Relaxed structures from a DFT study of interstitial O in GeSe2 (I-42d)

They can include metastable forms and reference structures, such as a clean host or a free molecule. Learned potentials proposed many of the starting structures, and made any amorphous part.

A periodic cell (Ge32OSe64), relaxed in r2SCAN+rVV10:
97
Lattice="0 -11.5864 -9.6418 -11.5864 0 -9.6418 11.5864 0 -9.6418" pbc="T T T"
Se -1.463 -10.119 -25.309
Se 1.527 -10.131 -22.961
Se -1.46 -7.238 -22.928
Se -4.25 -10.223 -22.836
Ge -2.51 -11.422 -21.767
Ge 2.939 -11.581 -21.723
Se -1.091 -9.978 -20.581
Se 4.369 -10.137 -20.508
Se -4.321 -7.23 -20.502
Se 1.471 -7.24 -20.512
Se -1.426 -4.356 -20.504
Se -7.441 -10.126 -20.446
Ge 0.1 -11.554 -19.272
Ge 5.801 -11.579 -19.289
Ge 0.026 -5.796 -19.302
Ge 5.793 -5.809 -19.278
Se -4.404 -10.272 -18.249
Se -10.185 -10.151 -18.085
Se 7.233 -10.134 -18.072
Se -7.202 -7.279 -18.119
Se 4.346 -7.261 -18.084
Se -1.404 -7.237 -18.081
Se -4.353 -4.34 -18.09
Se 1.447 -4.337 -18.093
Se -1.464 -1.46 -18.06
Se 1.513 -10.144 -17.991
Ge -5.751 -8.774 -16.977
Ge 0.025 -8.686 -16.864
Ge 5.786 -8.696 -16.864
Ge 11.575 -8.687 -16.874
Ge -0.008 -2.912 -16.877
Ge 5.734 -2.916 -16.872
Se -4.326 -7.308 -15.778
Se -7.211 -10.154 -15.725
Se -1.458 -10.132 -15.71
Se -10.115 -7.257 -15.702
Se 1.459 -7.241 -15.653
Se -7.244 -4.332 -15.681
Se -1.472 -4.343 -15.683
Se 1.434 -1.482 -15.659
Se 4.374 -10.132 -15.619
Se 7.216 -7.257 -15.637
Se 4.34 -4.371 -15.625
Se -4.368 -1.447 -15.648
Ge -8.63 -8.686 -14.525
Ge -2.899 -8.7 -14.496
Ge 8.667 -8.698 -14.452
Ge -2.891 -2.877 -14.47
Ge 2.885 -2.917 -14.452
Ge 2.89 -8.694 -14.449
Se -4.347 -10.13 -13.284
Se 1.393 -10.138 -13.317
Se -7.214 -7.228 -13.3
Se -1.471 -7.244 -13.283
Se -10.129 -4.372 -13.277
Se -4.331 -4.349 -13.288
Se 7.253 -4.345 -13.265
Se -1.333 -1.494 -13.335
Se 4.351 -1.471 -13.279
Se -7.305 -1.429 -13.253
Se 4.317 -7.263 -13.216
Se 1.442 -4.342 -13.227
Ge -2.915 -11.582 -12.076
Ge 2.792 -11.583 -12.071
Ge -8.669 -5.805 -12.08
Ge -2.908 -5.802 -12.065
Ge 8.704 -5.785 -12.064
Ge 2.879 -5.798 -12.032
Se -4.807 -1.55 -11.021
Se -1.476 -10.148 -10.857
Se -4.358 -7.24 -10.864
Se -10.221 -1.457 -10.877
Se 7.233 -1.435 -10.865
Se 1.418 -7.227 -10.836
Se -7.242 -4.365 -10.841
Se -1.488 -4.353 -10.843
Se 4.34 -4.363 -10.84
Se 1.511 -1.426 -10.848
O -3.238 -0.685 -10.699
Ge 5.806 -5.799 -9.658
Ge -0.026 -5.782 -9.64
Ge -6.053 -0.065 -9.643
Ge 11.541 -0.008 -9.642
Se 1.424 -4.336 -8.451
Se -1.409 -1.419 -8.499
Se -1.454 -7.238 -8.43
Se -4.386 -4.368 -8.399
Se 4.365 -1.441 -8.441
Se -7.406 -1.48 -8.311
Ge -0.007 -2.868 -7.256
Ge 5.798 -2.894 -7.235
Se -1.454 -4.315 -6.059
Se -4.369 -1.469 -6.07
Se 1.444 -1.456 -6.031
Ge -2.918 -2.892 -4.852
Ge 2.878 -2.907 -4.835
Se -1.482 -1.441 -3.65

A periodic cell (Ge16OSe32, charge -1, atomic moments summing to 0.7 μB), relaxed in r2SCAN+rVV10:
49
Lattice="-11.5864 0 0 0 -11.5864 0 -5.7932 -5.7932 9.6418" pbc="T T T"
Ge -5.809 -5.927 0.036
Ge -11.576 -5.8 0.031
Se -10.179 -10.171 1.146
Se -4.401 -10.165 1.129
Se -7.354 -1.447 1.084
Se -1.432 -7.259 1.223
Se -4.391 -4.483 1.197
Se -10.123 -4.338 1.189
Se -1.453 -1.477 1.217
Se -7.279 -7.34 1.252
Ge -5.86 -2.896 2.174
Ge -5.83 -8.797 2.429
Ge -11.601 -8.749 2.406
Ge -11.598 -2.94 2.426
O -4.423 -1.919 2.588
Se -13.066 -10.232 3.542
Se -10.128 -13.039 3.58
Se -4.361 -7.352 3.61
Se -10.144 -7.31 3.596
Se -7.239 -10.227 3.7
Se -12.989 -4.301 3.671
Se -7.107 -4.23 3.68
Se -4.4 -12.278 4.044
Ge -8.704 -14.459 4.813
Ge -2.909 -14.2 4.809
Ge -14.456 -8.764 4.793
Ge -8.712 -8.74 4.819
Se -10.145 -4.39 5.941
Se -10.151 -10.179 6.045
Se -13.063 -7.305 6.008
Se -7.281 -7.257 5.994
Se -4.303 -4.326 5.978
Se -7.289 -13.05 6.082
Se -4.262 -10.184 6.113
Se -12.918 -13.086 6.284
Ge -14.557 -5.823 7.155
Ge -8.716 -5.806 7.2
Ge -14.391 -11.637 7.332
Ge -8.716 -11.601 7.293
Se -13.053 -16.015 8.349
Se -7.271 -15.967 8.415
Se -16.004 -7.299 8.369
Se -10.148 -7.264 8.403
Se -10.085 -13.104 8.496
Se -15.943 -13.041 8.466
Se -7.244 -10.152 8.47
Se -13.017 -10.185 8.576
Ge -5.83 -5.851 9.603
Ge -11.629 -5.838 9.587

A periodic cell (Ge16OSe32, charge -1, atomic moments summing to 0.6 μB), relaxed in r2SCAN+rVV10:
49
Lattice="-11.5864 0 0 0 -11.5864 0 -5.7932 -5.7932 9.6418" pbc="T T T"
Ge -11.516 -11.514 0.038
Ge -11.591 -5.792 0.152
Se -7.28 -7.261 0.972
Se -9.969 -10.087 1.1
Se -4.415 -4.337 1.083
Se -7.279 -1.428 1.149
Se -4.368 -10.135 1.169
Se -10.086 -4.261 1.246
Se -1.381 -1.326 1.292
Se -1.336 -7.358 1.4
Ge -5.857 -8.645 2.27
Ge -5.834 -2.897 2.324
Ge -11.546 -2.84 2.446
Ge -11.293 -8.673 2.497
O -2.482 -9.561 3.414
Se -4.346 -13.037 3.475
Se -9.848 -7.074 3.47
Se -7.237 -10.074 3.556
Se -4.664 -7.09 3.577
Se -13.015 -4.304 3.61
Se -7.224 -4.342 3.585
Se -10.107 -13.028 3.714
Se -12.308 -10.032 4.154
Ge -3.296 -8.617 4.718
Ge -2.954 -2.884 4.745
Ge -8.624 -14.488 4.842
Ge -8.598 -8.572 4.78
Se -10.116 -10.049 5.84
Se -13.202 -7.374 5.86
Se -7.152 -13.09 6.034
Se -13.181 -12.955 5.951
Se -10.072 -4.372 6.024
Se -4.377 -4.315 5.985
Se -4.577 -10.101 6.071
Se -7.184 -7.26 6.157
Ge -14.494 -5.81 7.122
Ge -8.631 -11.558 7.162
Ge -14.613 -11.501 7.183
Ge -8.654 -5.789 7.287
Se -13 -15.953 8.277
Se -10.144 -13.033 8.308
Se -13.037 -10.112 8.298
Se -15.941 -7.187 8.417
Se -10.146 -7.232 8.433
Se -7.234 -15.909 8.496
Se -15.946 -12.968 8.474
Se -7.293 -10.203 8.602
Ge -11.604 -11.598 9.473
Ge -11.614 -5.77 9.588

A periodic cell (Ge16OSe32, charge -1, atomic moments summing to 0.6 μB), relaxed in r2SCAN+rVV10:
49
Lattice="-11.5864 0 0 0 -11.5864 0 -5.7932 -5.7932 9.6418" pbc="T T T"
Ge -11.568 -5.829 0.048
Ge -5.905 -5.618 0.013
Se -10.112 -10.197 1.132
Se -4.139 -10.508 1.22
Se -1.409 -7.307 1.24
Se -4.346 -4.258 1.201
Se -7.219 -1.47 1.202
Se -1.417 -1.488 1.17
Se -7.394 -6.821 1.277
Se -10.119 -4.403 1.275
Ge -5.673 -8.609 1.738
O -7.162 -9.57 2.283
Ge -11.556 -8.797 2.389
Ge -11.58 -2.917 2.415
Ge -5.786 -2.878 2.449
Se -4.497 -7.395 3.518
Se -10.138 -13.047 3.605
Se -13.032 -10.188 3.608
Se -10.014 -7.476 3.611
Se -13.038 -4.344 3.611
Se -4.332 -13.055 3.694
Se -7.238 -4.296 3.691
Se -7.327 -10.55 3.784
Ge -2.961 -8.7 4.707
Ge -8.701 -14.455 4.869
Ge -8.688 -8.96 4.914
Ge -14.476 -2.931 4.864
Se -13.053 -7.263 5.895
Se -4.353 -10.173 5.958
Se -7.261 -7.345 5.967
Se -10.123 -4.364 6.029
Se -13.039 -13.066 6.066
Se -7.307 -12.997 6.13
Se -4.316 -4.39 6.063
Se -10.219 -10.21 6.209
Ge -14.489 -11.554 7.207
Ge -14.428 -5.851 7.206
Ge -8.686 -5.891 7.164
Ge -8.779 -11.641 7.407
Se -7.191 -16.05 8.335
Se -13.044 -10.026 8.276
Se -10.177 -7.35 8.271
Se -12.967 -16.022 8.429
Se -15.921 -13.009 8.419
Se -15.881 -7.312 8.395
Se -7.254 -10.186 8.527
Se -10.216 -13.036 8.669
Ge -17.339 -5.865 9.586
Ge -11.486 -5.899 9.618

A periodic cell (Ge16OSe32, charge +1, atomic moments summing to 0.7 μB), relaxed in r2SCAN+rVV10:
49
Lattice="-11.5864 0 0 0 -11.5864 0 -5.7932 -5.7932 9.6418" pbc="T T T"
Ge -5.884 -0.059 0.069
Se -4.127 -4.348 1.099
Se -1.482 -1.462 1.132
Se -10.176 -10.151 1.164
Se -4.443 -10.121 1.182
Se -1.453 -7.228 1.16
Se -10.163 -4.321 1.166
Se -7.192 -7.065 1.279
Se -7.215 -1.594 1.331
Ge -5.503 -2.874 2.349
Ge -11.616 -8.699 2.366
Ge -5.816 -8.643 2.434
Ge -11.639 -2.897 2.355
Se -10.244 -13.012 3.582
Se -4.231 -12.943 3.625
Se -13.042 -10.148 3.583
Se -7.239 -10.081 3.647
Se -4.275 -7.259 3.593
Se -10.17 -7.248 3.567
Se -13.039 -4.333 3.618
Se -6.522 -4.618 3.719
O -8.212 -4.099 3.805
Ge -14.402 -14.413 4.829
Ge -14.448 -8.714 4.822
Ge -8.749 -8.67 4.807
Ge -9.02 -14.474 4.942
Se -7.315 -13.169 5.933
Se -10.139 -10.178 5.997
Se -4.3 -10.161 6.027
Se -13.04 -7.202 5.989
Se -7.359 -7.156 6.003
Se -12.971 -13.044 6.109
Se -4.318 -4.239 6.059
Se -10.37 -4.322 6.221
Ge -8.668 -11.627 7.17
Ge -14.524 -5.835 7.223
Ge -14.431 -11.571 7.263
Ge -8.803 -5.76 7.279
Se -7.184 -10.19 8.308
Se -7.286 -15.929 8.426
Se -15.877 -13.026 8.449
Se -10.12 -13.03 8.427
Se -12.998 -10.098 8.45
Se -16.001 -7.264 8.376
Se -13.145 -15.998 8.54
Se -10.187 -7.243 8.496
Ge -5.778 -11.597 9.611
Ge -11.493 -11.513 9.613
Ge -5.83 -5.8 9.598

A periodic cell (Ge16OSe32, charge +1, atomic moments summing to 0.7 μB), relaxed in r2SCAN+rVV10:
49
Lattice="-11.5864 0 0 0 -11.5864 0 -5.7932 -5.7932 9.6418" pbc="T T T"
Ge -11.583 -5.79 0.007
Se -4.302 -4.359 1.07
Se -7.237 -1.599 1.131
Se -10.236 -10.176 1.157
Se -4.379 -10.207 1.173
Se -7.212 -7.249 1.162
Se -1.471 -7.25 1.157
Se -1.63 -1.415 1.171
Se -10.258 -4.278 1.288
Ge -11.96 -3.021 2.34
Ge -11.65 -8.71 2.376
Ge -5.789 -8.709 2.363
Ge -5.729 -2.994 2.359
Se -9.534 -12.871 3.444
Se -4.374 -13.092 3.591
Se -7.229 -10.151 3.583
Se -13.068 -10.142 3.609
Se -10.18 -7.294 3.585
Se -4.364 -7.28 3.59
Se -13.271 -4.475 3.615
Se -7.154 -4.438 3.582
O -11.083 -13.728 3.702
Ge -8.742 -8.748 4.757
Ge -2.936 -8.711 4.818
Ge -8.358 -14.479 4.882
Ge -2.986 -2.943 4.867
Se -10.103 -10.407 5.84
Se -10.071 -4.239 5.837
Se -13.081 -13.09 6.014
Se -4.364 -10.179 6.014
Se -13.108 -7.253 6.032
Se -7.341 -7.318 6.015
Se -4.431 -4.359 6.099
Se -6.998 -13.061 6.181
Ge -8.779 -5.781 7.141
Ge -8.606 -11.678 7.231
Ge -14.48 -11.596 7.214
Ge -14.559 -5.825 7.247
Se -10.247 -7.225 8.302
Se -13.109 -15.963 8.444
Se -7.332 -15.989 8.414
Se -10.098 -13.099 8.409
Se -12.974 -10.169 8.351
Se -7.235 -10.153 8.414
Se -15.997 -7.284 8.442
Se -15.852 -13.004 8.546
Ge -11.557 -11.63 9.566
Ge -5.888 -5.852 9.613
Ge -11.648 -5.811 9.607

A periodic cell (Ge16OSe32, charge -1, atomic moments summing to 0.7 μB), relaxed in r2SCAN+rVV10:
49
Lattice="-11.5864 0 0 0 -11.5864 0 -5.7932 -5.7932 9.6418" pbc="T T T"
Ge -5.831 -0.046 0
Ge -0.162 -11.575 0.141
Ge -11.508 -5.584 0.29
Se -7.137 -7.108 1.026
Se -4.378 -10.175 1.184
Se -7.198 -1.532 1.248
Se -1.625 -1.468 1.279
Se -10.328 -10.123 1.35
Se -4.173 -4.411 1.448
Se -1.511 -7.045 1.462
O -10.994 -4.2 1.455
Ge -5.827 -8.643 2.292
Ge -11.732 -8.604 2.542
Ge -11.775 -2.964 2.471
Ge -5.763 -2.996 2.462
Se -7.361 -10.047 3.428
Se -10.237 -13.088 3.537
Se -7.361 -4.389 3.542
Se -4.417 -7.297 3.632
Se -4.409 -13.102 3.724
Se -10.213 -7.196 3.711
Se -13.066 -10.127 3.775
Se -13.123 -4.325 3.888
Ge -8.686 -8.637 4.803
Ge -8.751 -2.891 4.753
Ge -3.103 -8.807 4.901
Ge -14.546 -14.443 5.044
Se -7.21 -13.093 5.901
Se -10.008 -10.263 5.941
Se -4.667 -10.257 5.885
Se -7.25 -7.224 6.05
Se -10.15 -4.326 6.036
Se -4.44 -4.373 6.137
Se -13.269 -7.368 6.163
Se -13.26 -12.866 6.287
Ge -8.514 -11.619 7.24
Ge -8.72 -5.782 7.242
Ge -15.073 -11.742 7.37
Ge -14.627 -5.831 7.365
Se -12.308 -10.024 8.123
Se -16.488 -13.286 8.35
Se -10.207 -7.251 8.364
Se -13.12 -15.977 8.502
Se -7.32 -15.926 8.494
Se -9.902 -13.097 8.456
Se -7.307 -10.109 8.55
Se -16.053 -7.226 8.636
Se -14.421 -10.326 9.175
Ge -11.259 -11.557 9.613

A periodic cell (Ge16OSe32, charge +2), relaxed in HSE06:
49
Lattice="-11.5864 0 0 0 -11.5864 0 -5.7932 -5.7932 9.6418" pbc="T T T"
Se -4.454 -9.93 1.114
Se -1.563 -7.268 1.109
O -11.132 -4.433 1.083
Se -10.26 -10.195 1.236
Se -7.303 -7.044 1.203
Se -4.322 -4.346 1.197
Se -1.505 -1.478 1.226
Se -7.138 -1.394 1.186
Se -8.663 -4.562 2.167
Ge -11.893 -3.236 2.17
Ge -11.734 -8.716 2.348
Ge -5.584 -2.728 2.331
Ge -5.886 -8.569 2.42
Se -9.667 -2.391 2.837
Se -7.347 -10.047 3.512
Se -4.248 -12.939 3.647
Se -13.187 -10.121 3.558
Se -10.333 -7.268 3.562
Se -4.417 -7.187 3.623
Se -13.133 -4.42 3.746
Se -6.929 -4.29 3.769
Ge -8.835 -8.671 4.723
Ge -2.992 -8.666 4.779
Ge -14.49 -14.427 4.902
Ge -8.643 -14.581 5.011
Se -7.349 -12.905 5.929
Se -10.256 -10.176 5.856
Se -7.385 -7.239 5.926
Se -4.401 -10.105 6.009
Se -13.169 -7.205 5.993
Se -13.081 -12.999 6.127
Se -10.172 -4.378 6.056
Se -4.395 -4.214 6.124
Ge -14.518 -11.459 7.245
Ge -8.836 -11.502 7.171
Ge -14.591 -5.802 7.24
Ge -8.731 -5.856 7.263
Se -7.342 -10.072 8.28
Se -13.006 -9.996 8.311
Se -13.14 -15.929 8.415
Se -10.197 -12.937 8.443
Se -16.015 -7.272 8.423
Se -10.239 -7.207 8.429
Se -7.32 -16.002 8.47
Se -15.896 -12.786 8.649
Ge -11.598 -17.259 9.591
Ge -6.014 -11.488 9.62
Ge -11.639 -11.438 9.571
Ge -5.84 -5.843 9.636

A periodic cell (Ge16OSe32, charge +1, net moment 1 μB), relaxed in HSE06:
49
Lattice="-11.5864 0 0 0 -11.5864 0 -5.7932 -5.7932 9.6418" pbc="T T T"
Ge -0.186 -5.586 0.065
Se -10.272 -10.134 1.148
Se -4.418 -10.096 1.13
Se -7.265 -7.225 1.125
O -11.048 -4.322 1.121
Se -1.543 -7.181 1.167
Se -4.37 -4.386 1.232
Se -7.216 -1.473 1.195
Se -1.493 -1.494 1.154
Se -8.52 -4.708 2.109
Ge -11.735 -3.098 2.239
Ge -11.728 -8.703 2.335
Ge -5.839 -8.685 2.382
Ge -5.644 -2.767 2.368
Se -10.075 -13.323 3.271
Se -13.172 -10.127 3.541
Se -7.325 -10.108 3.524
Se -4.256 -12.951 3.622
Se -10.294 -7.304 3.561
Se -4.425 -7.245 3.589
Se -13.126 -4.363 3.654
Se -7.002 -4.249 3.8
Ge -8.793 -8.701 4.726
Ge -2.981 -8.684 4.775
Ge -8.798 -14.49 4.878
Ge -14.47 -14.427 4.866
Se -10.208 -10.191 5.883
Se -7.374 -7.237 5.923
Se -7.356 -13.004 5.988
Se -4.398 -10.11 6.01
Se -13.147 -7.221 5.967
Se -10.207 -4.398 5.986
Se -13.093 -12.991 6.123
Se -4.362 -4.228 6.09
Ge -8.781 -11.535 7.184
Ge -14.566 -5.803 7.212
Ge -8.766 -5.832 7.208
Ge -14.524 -11.469 7.252
Se -7.363 -10.051 8.336
Se -12.98 -10.031 8.296
Se -13.108 -15.977 8.427
Se -7.314 -15.992 8.393
Se -10.178 -12.954 8.443
Se -16.001 -7.243 8.406
Se -10.216 -7.245 8.404
Se -15.919 -12.735 8.692
Ge -11.647 -11.491 9.579
Ge -11.627 -5.787 9.609
Ge -5.865 -5.826 9.601

A periodic cell (Ge16OSe32), relaxed in HSE06:
49
Lattice="-11.5864 0 0 0 -11.5864 0 -5.7932 -5.7932 9.6418" pbc="T T T"
Ge -0.165 -5.583 0.031
Ge -5.84 -0.076 0.115
Se -1.68 -1.554 0.851
Se -4.126 -4.256 0.955
Se -10.38 -10.158 1.064
Se -1.574 -7.137 1.143
O -11.114 -4.278 1.099
Se -4.388 -10.141 1.197
Se -7.121 -7.145 1.16
Se -7.104 -1.619 1.405
Ge -11.934 -3.039 2.114
Ge -11.762 -8.678 2.283
Ge -5.79 -8.659 2.393
Ge -5.403 -2.913 2.441
Se -8.449 -4.373 2.927
Se -10.633 -13.093 3.335
Se -10.272 -7.271 3.433
Se -7.304 -10.078 3.517
Se -4.092 -12.935 3.626
Se -13.117 -10.123 3.561
Se -13.186 -4.374 3.606
Se -4.373 -7.272 3.669
Se -6.37 -4.451 3.967
Ge -9.268 -2.938 4.609
Ge -8.82 -8.671 4.656
Ge -2.924 -8.711 4.827
Ge -14.374 -14.4 4.918
Se -7.534 -13.227 5.622
Se -10.198 -10.195 5.828
Se -7.504 -7.126 5.869
Se -13.088 -7.234 6.006
Se -4.326 -10.162 6.051
Se -10.51 -4.269 6.128
Se -13.007 -12.992 6.228
Se -4.238 -4.179 6.22
Ge -8.741 -11.679 6.973
Ge -8.928 -5.705 7.125
Ge -14.47 -11.502 7.348
Ge -14.505 -5.84 7.285
Se -7.276 -10.192 8.097
Se -7.353 -15.938 8.262
Se -10.147 -12.983 8.346
Se -16.056 -7.262 8.347
Se -10.248 -7.197 8.379
Se -12.995 -10.048 8.466
Se -13.167 -16.048 8.655
Se -15.891 -12.781 8.747
Ge -5.973 -5.833 9.475
Ge -11.485 -11.484 9.587

A periodic cell (Ge16OSe32, charge -1, net moment 1 μB), relaxed in HSE06:
49
Lattice="-11.5864 0 0 0 -11.5864 0 -5.7932 -5.7932 9.6418" pbc="T T T"
Ge -5.831 -11.643 0.103
O -11.015 -4.484 0.947
Se -4.187 -4.268 0.956
Se -1.488 -1.646 0.973
Se -10.343 -10.165 1.081
Se -1.61 -7.232 1.094
Se -4.402 -10.107 1.201
Se -7.182 -7.15 1.181
Se -7.133 -1.584 1.37
Ge -11.501 -3.118 2.128
Ge -11.758 -8.695 2.268
Ge -5.826 -8.65 2.4
Ge -5.46 -2.905 2.424
Se -8.614 -4.154 2.912
Se -10.282 -7.261 3.423
Se -7.335 -10.064 3.541
Se -13.099 -4.361 3.51
Se -4.096 -12.965 3.58
Se -13.131 -10.121 3.555
Se -10.709 -12.839 3.718
Se -4.396 -7.267 3.673
Se -6.493 -4.409 3.925
Ge -9.288 -14.351 4.705
Ge -8.834 -8.636 4.681
Ge -14.31 -14.441 4.807
Ge -2.936 -8.71 4.828
Se -7.495 -13.208 5.767
Se -10.22 -10.111 5.9
Se -7.481 -7.101 5.862
Se -4.356 -10.161 6.033
Se -13.07 -7.269 6.008
Se -13.019 -12.966 6.146
Se -4.209 -4.216 6.102
Se -10.45 -4.241 6.184
Ge -8.759 -11.63 7.005
Ge -14.49 -5.833 7.239
Ge -8.887 -5.689 7.157
Ge -14.543 -11.591 7.3
Se -7.31 -10.186 8.15
Se -7.286 -15.962 8.298
Se -10.2 -12.951 8.338
Se -16.004 -7.254 8.343
Se -10.191 -7.186 8.43
Se -16.013 -12.96 8.526
Se -13.143 -10.112 8.505
Se -13.147 -16.04 8.607
Ge -5.939 -5.879 9.528
Ge -11.556 -11.487 9.597
Ge -5.97 -11.513 9.585

A periodic cell (Ge16OSe32, charge -2), relaxed in HSE06:
49
Lattice="-11.5864 0 0 0 -11.5864 0 -5.7932 -5.7932 9.6418" pbc="T T T"
Ge -5.745 -0.025 0.021
Ge -11.556 -11.599 0.11
Ge -0.328 -5.405 0.205
Se -1.464 -7.401 1.001
Se -7.197 -7.264 1.121
Se -10.087 -10.115 1.211
Se -4.325 -10.133 1.205
Se -10.043 -4.358 1.201
Se -4.367 -4.353 1.19
O -1.359 -4.313 1.229
Se -7.18 -1.433 1.258
Se -1.436 -1.27 1.396
Ge -11.866 -3.245 2.236
Ge -11.578 -8.644 2.301
Ge -5.752 -8.647 2.373
Ge -5.789 -2.944 2.437
Se -10.275 -13.216 3.543
Se -10.146 -7.209 3.523
Se -4.295 -13.148 3.644
Se -13 -10.041 3.592
Se -7.234 -10.049 3.557
Se -4.311 -7.215 3.577
Se -7.218 -4.359 3.647
Se -12.885 -4.372 4.135
Ge -8.735 -8.658 4.741
Ge -8.788 -2.912 4.732
Ge -14.469 -8.656 4.803
Ge -14.465 -14.508 4.975
Se -10.161 -10.177 5.83
Se -7.312 -13.145 5.969
Se -4.329 -10.058 5.998
Se -7.29 -7.235 5.952
Se -10.106 -4.421 6.035
Se -13.132 -12.921 6.082
Se -13.091 -7.245 6.105
Se -4.359 -4.31 6.197
Ge -8.688 -11.573 7.054
Ge -8.659 -5.809 7.247
Ge -14.601 -11.554 7.312
Ge -14.518 -5.806 7.316
Se -7.186 -10.091 7.967
Se -7.182 -16.009 8.445
Se -10.12 -12.923 8.378
Se -13.035 -10.106 8.402
Se -13.018 -15.987 8.491
Se -16.116 -12.814 8.481
Se -15.916 -7.255 8.545
Se -10.074 -7.252 8.486
Ge -11.604 -11.535 9.592

A periodic cell (Ge16OSe32, charge -1, net moment 1 μB), relaxed in HSE06:
49
Lattice="-11.5864 0 0 0 -11.5864 0 -5.7932 -5.7932 9.6418" pbc="T T T"
Ge -11.558 -11.55 0.026
Ge -5.784 -0.006 0
Ge -0.198 -5.524 0.269
Se -1.437 -7.394 1.119
Se -10.1 -10.135 1.218
Se -4.363 -10.138 1.206
Se -7.219 -7.265 1.152
Se -9.968 -4.337 1.186
Se -4.398 -4.348 1.201
Se -7.223 -1.419 1.232
O -1.313 -4.329 1.292
Se -1.428 -1.295 1.268
Ge -11.719 -3.104 2.169
Ge -11.564 -8.7 2.384
Ge -5.784 -8.667 2.398
Ge -5.816 -2.907 2.412
Se -10.273 -13.143 3.549
Se -4.284 -13.111 3.577
Se -13.007 -10.115 3.63
Se -7.246 -10.089 3.588
Se -10.149 -7.229 3.574
Se -4.33 -7.249 3.602
Se -7.238 -4.301 3.66
Se -12.916 -4.398 3.862
Ge -8.782 -14.44 4.762
Ge -8.706 -8.659 4.778
Ge -2.89 -8.691 4.811
Ge -14.491 -2.938 4.87
Se -10.127 -10.132 5.945
Se -7.313 -13.07 6.008
Se -13.119 -13.01 6.042
Se -4.33 -10.115 6.015
Se -7.279 -7.221 5.989
Se -10.124 -4.35 6.043
Se -13.074 -7.241 6.055
Se -4.357 -4.346 6.089
Ge -8.68 -11.54 7.175
Ge -8.678 -5.776 7.236
Ge -14.589 -11.623 7.291
Ge -14.504 -5.801 7.262
Se -7.164 -10.071 8.202
Se -13.038 -15.96 8.449
Se -7.199 -15.935 8.405
Se -10.085 -12.959 8.442
Se -13.024 -10.175 8.359
Se -16.093 -12.884 8.515
Se -15.936 -7.227 8.47
Se -10.11 -7.217 8.451
Ge -11.605 -11.568 9.612

A periodic cell (Ge16OSe32, charge +4), relaxed in HSE06:
49
Lattice="-11.5864 0 0 0 -11.5864 0 -5.7932 -5.7932 9.6418" pbc="T T T"
Ge -5.558 -0.14 0.138
Ge -0.284 -11.449 0.185
Se -1.586 -7.303 1.041
Se -7.057 -7.119 1.143
O -11.191 -10.157 1.222
Se -8.605 -10.161 1.229
Se -4.126 -10.178 1.218
Se -10.305 -4.354 1.211
Se -4.214 -4.297 1.219
Se -7.104 -1.616 1.193
Se -1.627 -1.435 1.326
Ge -11.848 -8.837 2.249
Ge -5.537 -8.546 2.239
Ge -5.712 -3.035 2.532
Ge -11.705 -2.88 2.451
Se -10.128 -7.468 3.142
Se -7.186 -10.147 3.195
Se -10.039 -13.098 3.46
Se -7.254 -4.445 3.618
Se -4.393 -13.08 3.745
Se -4.333 -7.165 3.69
Se -13.051 -4.313 3.75
Se -13.125 -10.086 3.784
Ge -8.836 -8.743 4.623
Ge -8.68 -2.953 4.791
Ge -14.476 -14.441 4.959
Ge -14.508 -8.583 4.96
Se -10.147 -10.312 5.764
Se -7.326 -7.373 5.829
Se -7.228 -13.073 5.945
Se -10.159 -4.446 5.887
Se -13.046 -12.998 6.141
Se -4.351 -10.052 6.134
Se -13.132 -7.113 6.245
Se -4.386 -4.225 6.238
Ge -8.665 -11.593 7.117
Ge -8.723 -5.879 7.086
Ge -14.477 -11.499 7.319
Ge -14.646 -5.748 7.435
Se -7.319 -15.971 8.268
Se -10.155 -12.961 8.321
Se -7.274 -10.133 8.334
Se -10.133 -7.313 8.342
Se -15.894 -12.973 8.509
Se -12.987 -10.018 8.455
Se -13.026 -15.927 8.87
Se -15.962 -7.032 8.887
Ge -5.906 -11.583 9.607
Ge -11.451 -11.434 9.571

A periodic cell (Ge16OSe32, charge +3, net moment 1 μB), relaxed in HSE06:
49
Lattice="-11.5864 0 0 0 -11.5864 0 -5.7932 -5.7932 9.6418" pbc="T T T"
Ge -0.043 -0.028 0.004
Se -4.415 -9.926 1.125
Se -1.601 -7.251 1.094
O -11.154 -4.451 1.067
Se -10.237 -10.169 1.232
Se -7.277 -7.087 1.187
Se -4.29 -4.34 1.184
Se -1.508 -1.458 1.239
Se -7.134 -1.358 1.205
Ge -11.915 -3.244 2.144
Se -8.709 -4.689 2.16
Ge -11.725 -8.672 2.292
Ge -5.585 -2.738 2.299
Ge -5.859 -8.59 2.438
Se -9.644 -2.485 2.788
Se -7.372 -10.039 3.505
Se -13.12 -10.072 3.571
Se -10.356 -7.213 3.607
Se -4.409 -7.186 3.638
Se -4.294 -12.966 3.672
Se -6.943 -4.351 3.732
Se -13.132 -4.399 3.756
Ge -8.812 -8.643 4.741
Ge -2.983 -8.662 4.792
Ge -14.493 -14.417 4.923
Ge -8.624 -3.018 4.992
Se -10.276 -10.148 5.839
Se -7.355 -12.898 5.885
Se -7.358 -7.22 5.936
Se -4.411 -10.104 6.004
Se -13.145 -7.252 6.047
Se -10.165 -4.38 6.048
Se -13.074 -12.972 6.138
Se -4.384 -4.236 6.121
Ge -8.849 -11.499 7.131
Ge -14.545 -11.463 7.253
Ge -14.571 -5.801 7.255
Ge -8.719 -5.844 7.271
Se -7.36 -10.071 8.249
Se -13.114 -15.92 8.416
Se -10.243 -12.929 8.385
Se -13.1 -9.987 8.449
Se -16.001 -7.257 8.45
Se -10.225 -7.206 8.429
Se -7.314 -15.985 8.475
Se -15.918 -12.796 8.649
Ge -11.568 -17.248 9.593
Ge -6.042 -11.49 9.59
Ge -11.621 -11.44 9.59
